Relaxed structures: Ta2Nb3Te4

In Ta2Nb3Te4, every Ta atom was replaced by V, Zr or Hf. Each began in the structure of Ta2Nb3Te4, and the atoms and the lattice relaxed within its symmetry.

Ta2Nb3Te4 (Cm), relaxed in r2SCAN (doubtful: it relaxed to a cell whose proportions differ from the given one's by over 8%):
{"group": "Cm", "cell": {"a": 14.432, "b": 4.11, "c": 10.201, "beta": 134.95}, "sites": [["Nb", "2a", 0.0986, 0.5, 0.9317], ["Nb", "2a", 0.1672, 0.5, 0.266], ["Nb", "2a", 0.4998, 0.5, 0], ["Ta", "2a", 0.3333, 0, 0.7347], ["Ta", "2a", 0.4018, 0, 0.0685], ["Te", "2a", 0.069, 0, 0.3499], ["Te", "2a", 0.2203, 0.5, 0.7891], ["Te", "2a", 0.2801, 0, 0.2097], ["Te", "2a", 0.4299, 0.5, 0.6505]]}

Nb3V2Te4 (Cm), relaxed in r2SCAN:
{"group": "Cm", "cell": {"a": 14.374, "b": 3.718, "c": 10.134, "beta": 134.72}, "sites": [["Nb", "2a", 0.1114, 0.5, 0.927], ["Nb", "2a", 0.1809, 0.5, 0.2928], ["Nb", "2a", 0.4971, 0.5, 0.9992], ["Te", "2a", 0.0636, 0, 0.351], ["Te", "2a", 0.2231, 0.5, 0.7863], ["Te", "2a", 0.2879, 0, 0.2167], ["Te", "2a", 0.4292, 0.5, 0.6504], ["V", "2a", 0.3171, 0, 0.7069], ["V", "2a", 0.3897, 0, 0.0697]]}

Zr2Nb3Te4 (Cm), relaxed in r2SCAN:
{"group": "Cm", "cell": {"a": 14.863, "b": 3.821, "c": 10.521, "beta": 134.84}, "sites": [["Nb", "2a", 0.0009, 0, 0.004], ["Nb", "2a", 0.1783, 0.5, 0.2976], ["Nb", "2a", 0.3859, 0, 0.0678], ["Te", "2a", 0.0567, 0, 0.3414], ["Te", "2a", 0.2223, 0.5, 0.7844], ["Te", "2a", 0.2837, 0, 0.2276], ["Te", "2a", 0.4391, 0.5, 0.6553], ["Zr", "2a", 0.1239, 0.5, 0.937], ["Zr", "2a", 0.3091, 0, 0.6849]]}

Nb3V2Te4 (Cm), held on the lattice of Ta2Nb3Te4, relaxed in PBEsol:
{"group": "Cm", "cell": {"a": 14.483, "b": 3.634, "c": 10.241, "beta": 135.0}, "sites": [["Nb", "2a", 0.1882, 0.5, 0.305], ["Nb", "2a", 0.3853, 0, 0.0701], ["Nb", "2a", 0.4984, 0.5, 0.9963], ["Te", "2a", 0.0683, 0, 0.3571], ["Te", "2a", 0.2151, 0.5, 0.776], ["Te", "2a", 0.2768, 0, 0.2079], ["Te", "2a", 0.4391, 0.5, 0.6635], ["V", "2a", 0.1157, 0.5, 0.9256], ["V", "2a", 0.3132, 0, 0.6985]]}

Nb3V2Te4 (Cm), held on the lattice of Ta2Nb3Te4, relaxed in r2SCAN (doubtful: it relaxed to a cell whose proportions differ from the given one's by over 8%):
{"group": "Cm", "cell": {"a": 14.431, "b": 4.111, "c": 10.199, "beta": 134.96}, "sites": [["Nb", "2a", 0.0928, 0.5, 0.9194], ["Nb", "2a", 0.1628, 0.5, 0.2612], ["Nb", "2a", 0.499, 0.5, 0.0004], ["Te", "2a", 0.0676, 0, 0.3456], ["Te", "2a", 0.2281, 0.5, 0.7976], ["Te", "2a", 0.2767, 0, 0.1993], ["Te", "2a", 0.4205, 0.5, 0.6497], ["V", "2a", 0.344, 0, 0.763], ["V", "2a", 0.4085, 0, 0.0637]]}
